Relaxed structures: Sc5CuS8

One point defect at a time was put into Sc5CuS8: S vacancy (next to 4 Sc); Cu-on-S antisite (next to 4 Sc); He interstitial. The perfect cell has 28 atoms. Its lattice was held, and the atoms relaxed.

Sc5CuS8 (F-43m), relaxed in r2SCAN+D3(BJ)-ATM:
{"group": "F-43m", "cell": {"a": 10.533}, "sites": [["Cu", "4a", 0, 0, 0], ["S", "16e", 0.1168, 0.1168, 0.6168], ["S", "16e", 0.1282, 0.1282, 0.1282], ["Sc", "4d", 0.25, 0.25, 0.75], ["Sc", "16e", 0.1303, 0.1303, 0.3697]]}

A neutral S vacancy (next to 4 Sc) in Sc5CuS8 (F-43m), 28-atom cell, spin-polarized, relaxed in r2SCAN:
27
Lattice="0 -5.2883 5.2883 0 -5.2883 -5.2883 10.5765 0 0" pbc="T T T"
Sc 3.903 -3.928 -3.916
S 6.618 -6.657 -1.365
Sc 9.209 -6.666 -1.39
Sc 1.386 -3.91 -1.378
S 3.933 -3.912 -1.376
Sc 3.903 -1.372 -1.36
S 1.28 -6.555 -1.275
S 9.343 -4.044 -1.245
Cu 5.283 -5.276 -0.012
S 6.485 -9.33 1.21
S 9.342 -6.514 1.226
S 1.371 -9.202 1.331
S 1.28 -4.013 1.266
S 4.005 -1.256 1.256
Sc 1.393 -6.64 1.352
S 3.935 -6.642 1.354
S 6.618 -3.923 1.369
Sc 9.209 -3.899 1.377
Sc 6.625 -1.376 1.376
S 9.191 -1.352 1.352
Sc 7.909 -7.92 2.632
Sc 2.818 -2.807 2.807
S 1.371 -6.62 3.914
Sc 6.65 -3.912 3.912
S 9.193 -3.927 3.927
S 6.485 -6.498 4.041
Cu 10.563 -5.286 5.286

A neutral S vacancy (next to 4 Sc) in Sc5CuS8 (F-43m), 28-atom cell, spin-polarized, relaxed in PBEsol:
27
Lattice="0 -5.2316 5.2316 0 -5.2316 -5.2316 10.4632 0 0" pbc="T T T"
Sc 3.856 -3.888 -3.857
Sc 9.112 -6.59 -1.381
Sc 1.361 -3.862 -1.37
S 6.538 -6.582 -1.334
S 1.272 -6.48 -1.278
S 3.896 -3.883 -1.348
Sc 3.856 -1.375 -1.343
S 9.241 -3.997 -1.234
Cu 5.226 -5.221 -0.01
S 6.407 -9.24 1.195
S 9.25 -6.439 1.207
S 1.272 -3.954 1.249
S 3.946 -1.248 1.248
S 1.347 -9.108 1.299
Sc 1.383 -6.564 1.332
S 3.906 -6.565 1.334
S 9.097 -1.323 1.323
S 6.538 -3.897 1.35
Sc 9.112 -3.85 1.359
Sc 6.552 -1.369 1.369
Sc 7.815 -7.828 2.597
Sc 2.802 -2.795 2.795
S 1.347 -6.531 3.876
Sc 6.605 -3.869 3.869
S 9.111 -3.893 3.893
S 6.407 -6.426 4.008
Cu 10.449 -5.228 5.228

A neutral S vacancy (next to 4 Sc) in Sc5CuS8 (F-43m), 28-atom cell, spin-polarized, relaxed in r2SCAN+D3(BJ)-ATM:
27
Lattice="0 -5.2663 5.2663 0 -5.2663 -5.2663 10.5327 0 0" pbc="T T T"
Sc 3.886 -3.913 -3.909
S 6.587 -6.626 -1.356
Sc 9.173 -6.64 -1.384
Sc 1.384 -3.894 -1.372
S 3.922 -3.893 -1.373
Sc 3.886 -1.357 -1.354
S 1.281 -6.531 -1.277
S 9.308 -4.028 -1.238
Cu 5.258 -5.249 -0.017
S 6.458 -9.291 1.205
S 9.303 -6.488 1.221
S 1.361 -9.166 1.32
Sc 1.387 -6.609 1.342
S 3.922 -6.609 1.343
S 1.281 -3.99 1.265
S 3.981 -1.256 1.256
S 9.154 -1.343 1.343
S 6.587 -3.911 1.359
Sc 9.173 -3.882 1.373
Sc 6.594 -1.37 1.37
Sc 7.876 -7.889 2.623
Sc 2.826 -2.816 2.816
S 1.361 -6.587 3.899
Sc 6.612 -3.895 3.895
S 9.152 -3.916 3.916
S 6.458 -6.472 4.025
Cu 10.516 -5.264 5.264

A neutral Cu-on-S antisite (next to 4 Sc) in Sc5CuS8 (F-43m), 28-atom cell, relaxed in r2SCAN:
28
Lattice="0 -5.2883 5.2883 0 -5.2883 -5.2883 10.5765 0 0" pbc="T T T"
Sc 3.908 -3.92 -3.787
S 6.626 -6.684 -1.353
Sc 9.198 -6.636 -1.383
Sc 1.327 -3.903 -1.385
Sc 3.908 -1.501 -1.369
S 3.92 -3.993 -1.295
S 9.304 -4.027 -1.262
S 1.217 -6.503 -1.222
Cu 5.321 -5.325 0.036
Cu 0.015 -0.009 0.009
S 6.492 -9.343 1.213
S 9.347 -6.515 1.226
S 1.217 -4.066 1.215
S 4.065 -1.193 1.193
S 1.379 -9.225 1.34
Sc 9.198 -3.905 1.348
S 9.21 -1.349 1.349
Sc 1.39 -6.669 1.381
S 3.944 -6.662 1.373
S 6.626 -3.935 1.395
Sc 6.666 -1.383 1.383
Sc 2.548 -2.533 2.533
Sc 7.891 -7.898 2.609
S 1.379 -6.629 3.937
Sc 6.823 -3.929 3.929
S 9.295 -3.916 3.916
S 6.492 -6.501 4.055
Cu 4.076 -4.055 4.055

A neutral Cu-on-S antisite (next to 4 Sc) in Sc5CuS8 (F-43m), 28-atom cell, relaxed in PBEsol:
28
Lattice="0 -5.2316 5.2316 0 -5.2316 -5.2316 10.4632 0 0" pbc="T T T"
Sc 3.826 -3.892 -3.721
Sc 9.106 -6.535 -1.393
Sc 1.291 -3.85 -1.381
S 6.547 -6.612 -1.321
S 3.867 -3.974 -1.258
S 9.182 -3.952 -1.28
Sc 3.826 -1.511 -1.34
S 1.218 -6.426 -1.238
Cu 5.264 -5.279 0.048
Cu 0.005 -0.006 0.006
S 6.381 -9.25 1.178
S 9.248 -6.426 1.194
S 1.218 -3.994 1.195
S 3.974 -1.206 1.206
S 1.335 -9.121 1.308
Sc 9.106 -3.839 1.303
S 9.09 -1.304 1.304
Sc 1.375 -6.585 1.353
S 3.908 -6.592 1.36
S 6.547 -3.91 1.381
Sc 6.567 -1.379 1.379
Sc 7.762 -7.78 2.548
Sc 2.591 -2.617 2.617
S 1.335 -6.54 3.889
Sc 6.841 -3.882 3.882
S 9.268 -3.852 3.852
S 6.381 -6.409 4.018
Cu 4.194 -4.067 4.067

A neutral Cu-on-S antisite (next to 4 Sc) in Sc5CuS8 (F-43m), 28-atom cell, relaxed in r2SCAN+D3(BJ)-ATM:
28
Lattice="0 -5.2663 5.2663 0 -5.2663 -5.2663 10.5327 0 0" pbc="T T T"
Sc 3.882 -3.905 -3.769
Sc 9.161 -6.603 -1.383
Sc 1.318 -3.884 -1.382
Sc 3.882 -1.498 -1.361
S 6.594 -6.655 -1.343
S 3.903 -3.981 -1.285
S 9.261 -4.004 -1.263
S 1.216 -6.477 -1.225
Cu 5.3 -5.303 0.037
Cu 0.012 -0.009 0.009
S 6.456 -9.305 1.205
S 9.306 -6.484 1.218
S 1.216 -4.041 1.211
S 4.037 -1.194 1.194
S 1.365 -9.187 1.329
Sc 9.161 -3.884 1.336
S 9.168 -1.336 1.336
Sc 1.383 -6.637 1.371
S 3.929 -6.631 1.365
S 6.594 -3.923 1.388
Sc 6.631 -1.378 1.378
Sc 7.85 -7.859 2.593
Sc 2.561 -2.553 2.553
S 1.365 -6.596 3.92
Sc 6.813 -3.912 3.912
S 9.272 -3.897 3.897
S 6.456 -6.471 4.038
Cu 4.098 -4.051 4.051

A neutral He interstitial in Sc5CuS8 (F-43m), 28-atom cell, relaxed in r2SCAN:
29
Lattice="0 -5.2883 5.2883 0 -5.2883 -5.2883 10.5765 0 0" pbc="T T T"
S 4.051 -6.516 -4.039
Sc 6.662 -6.644 -3.912
S 9.21 -6.63 -3.926
S 1.352 -3.924 -3.917
Sc 3.9 -3.91 -3.898
Sc 2.633 -7.924 -2.633
Sc 6.656 -9.173 -1.383
S 9.213 -9.198 -1.359
S 6.637 -6.634 -1.356
Sc 9.193 -6.65 -1.375
Sc 1.379 -3.904 -1.364
He 6.67 -3.883 -1.384
Sc 3.9 -1.37 -1.358
S 3.915 -3.926 -1.341
S 1.352 -1.351 -1.344
S 4.037 -9.331 -1.224
S 1.229 -6.518 -1.219
S 9.372 -4.032 -1.236
Cu 10.567 -10.559 0.003
Cu 5.229 -5.334 0.067
S 6.521 -9.314 1.205
S 9.327 -6.506 1.238
S 1.228 -4.049 1.25
Sc 1.358 -6.664 1.396
S 3.905 -6.654 1.386
S 6.637 -3.912 1.367
Sc 9.193 -3.893 1.382
Sc 7.926 -7.917 2.65
S 6.52 -6.472 4.047

A neutral He interstitial in Sc5CuS8 (F-43m), 28-atom cell, relaxed in PBEsol:
29
Lattice="0 -5.2316 5.2316 0 -5.2316 -5.2316 10.4632 0 0" pbc="T T T"
S 4.011 -6.446 -3.997
Sc 6.591 -6.573 -3.87
S 9.119 -6.548 -3.894
S 1.328 -3.894 -3.883
Sc 3.857 -3.869 -3.851
Sc 2.604 -7.841 -2.602
Sc 6.584 -9.071 -1.372
Sc 9.091 -6.578 -1.363
He 6.609 -3.832 -1.379
S 9.121 -9.107 -1.335
S 6.554 -6.552 -1.331
Sc 1.367 -3.863 -1.349
S 3.884 -3.897 -1.314
Sc 3.858 -1.36 -1.342
S 1.328 -1.329 -1.317
S 3.996 -9.238 -1.205
S 1.211 -6.446 -1.2
S 9.275 -3.99 -1.221
Cu 10.453 -10.444 0.002
Cu 5.177 -5.274 0.063
S 6.447 -9.217 1.188
S 9.23 -6.43 1.219
S 1.211 -4.011 1.235
S 6.554 -3.88 1.341
Sc 1.344 -6.597 1.385
S 3.872 -6.576 1.365
Sc 9.091 -3.848 1.367
Sc 7.843 -7.83 2.618
S 6.447 -6.399 4.006

A neutral He interstitial in Sc5CuS8 (F-43m), 28-atom cell, relaxed in r2SCAN+D3(BJ)-ATM:
29
Lattice="0 -5.2663 5.2663 0 -5.2663 -5.2663 10.5327 0 0" pbc="T T T"
S 4.034 -6.49 -4.022
Sc 6.635 -6.616 -3.896
S 9.175 -6.599 -3.913
S 1.343 -3.912 -3.904
Sc 3.884 -3.894 -3.881
Sc 2.622 -7.891 -2.621
S 9.178 -9.162 -1.35
Sc 6.628 -9.134 -1.378
Sc 9.155 -6.622 -1.37
Sc 1.374 -3.888 -1.357
He 6.644 -3.866 -1.38
Sc 3.884 -1.364 -1.351
S 6.606 -6.603 -1.347
S 3.903 -3.914 -1.331
S 1.343 -1.342 -1.334
S 4.02 -9.293 -1.218
S 1.224 -6.491 -1.213
S 9.333 -4.015 -1.232
Cu 10.523 -10.514 0.003
Cu 5.209 -5.311 0.065
S 6.494 -9.275 1.199
S 9.288 -6.479 1.233
S 1.223 -4.033 1.245
Sc 1.352 -6.637 1.391
S 3.892 -6.624 1.378
S 6.605 -3.899 1.357
Sc 9.154 -3.877 1.375
Sc 7.893 -7.884 2.639
S 6.493 -6.445 4.03
